Trigonal Ti2SbS from first principles

The starting structure is a calculated one from the Alexandria database (agm005103570).

Method
Structure relaxed by r2SCAN in our DFT code. Relaxed separately: the hybrid HSE06 (our DFT code).

Computing times, on virtual CPUs of a shared AMD EPYC server
Method | k-points | One run
r2SCAN (our DFT code) | 11×11×11 | 56 s on 1 CPU
OFR2 (VASP) | 11×11×11 | not given
r2SCAN+rVV10 (VASP) | 11×11×11 | not given
HSE06 (our DFT code) | 9×9×9 | 80 s on 4 CPUs
HSE12s+SOC (our DFT code) | 9×9×9 | 2.2 min on 16 CPUs
PBEsol+DMFT (w2dynamics) | 12×12×12 | not given
One run is the wall time to compute the 4-atom cell from scratch, at fixed geometry with those k-points, plus any analysis of its bands, orbitals and charges, which differs between methods. DMFT's k-points and times are for primitive cells, which can have fewer atoms, and one run covers its bands and all the iterations of its loop.

The formation energy's elemental references include the S8 molecule. The plasma energy is the unscreened one, from the bands' slopes on the Fermi surface, which was sampled on a fine grid of its own, and not on the k-mesh. It is not the plasmon's energy, which is shifted by transitions between bands. Among metals that have been measured, Drude fits to optical data mostly come within 10% of such values for simple and noble metals. They are up to about 40% lower for transition metals and their compounds, and lower still for strongly correlated ones. The mean over directions is a root mean square. The resistivity is only the part that phonons cause in a perfect, ordered crystal, by the Boltzmann equation with harmonic phonons and no thermal expansion. In tests, half of 74 compounds measured 1.1 to 2 times r2SCAN's value, or 1.2 to 2.1 times PBEsol's, in part from their defects. A quarter measured more, carbides often several times as much, and a few about a third less than was computed. The mean over directions is the inverse of the mean conductivity, and is near a polycrystal's value. HSE06 tends to make a metal's bands too wide and its moments too large, so a GGA is often nearer to measurement.

Structure
The crystal is trigonal (R3m). Its primitive cell in fractional coordinates:
a, b, c = 3.566, 3.566, 6.771 Å; α, β, γ = 105.27°, 105.27°, 60°
S 0.3974 0.3974 0.1922
Ti 0.9995 0.9995 0.9985
Ti 0.7971 0.7971 0.3913
Sb 0.5663 0.5663 0.6988

Properties
Property | Method and value
Formation energy (eV/atom) | r2SCAN gives −1.015, HSE06 gives −0.966
Volume per atom (Å³) | r2SCAN gives 17.76, HSE06 gives 17.35
Resistivity from phonons at 300 K (mean over directions), in μΩ cm | r2SCAN gives 30.4
Drude plasma energy (mean over directions), in eV | r2SCAN gives 4.04

It has no band gap in r2SCAN, and the states at the Fermi level are mainly Ti d. It has none in HSE06 or HSE12s+SOC either. Dynamical mean-field theory (PBEsol+DMFT in w2dynamics; U = 3.7 eV and J = 0.57 eV on Ti d; a static U of 3 eV on S p and 2 eV on Sb p) describes the paramagnet at 600 K. Such results depend on U and J, and some true Mott insulators stay metals. The paramagnet is a Fermi liquid. It has a mass enhancement of 1.2 and no large unscreened d moment.

Stability
At 0 K, r2SCAN finds no imaginary vibration in a supercell of 256 atoms.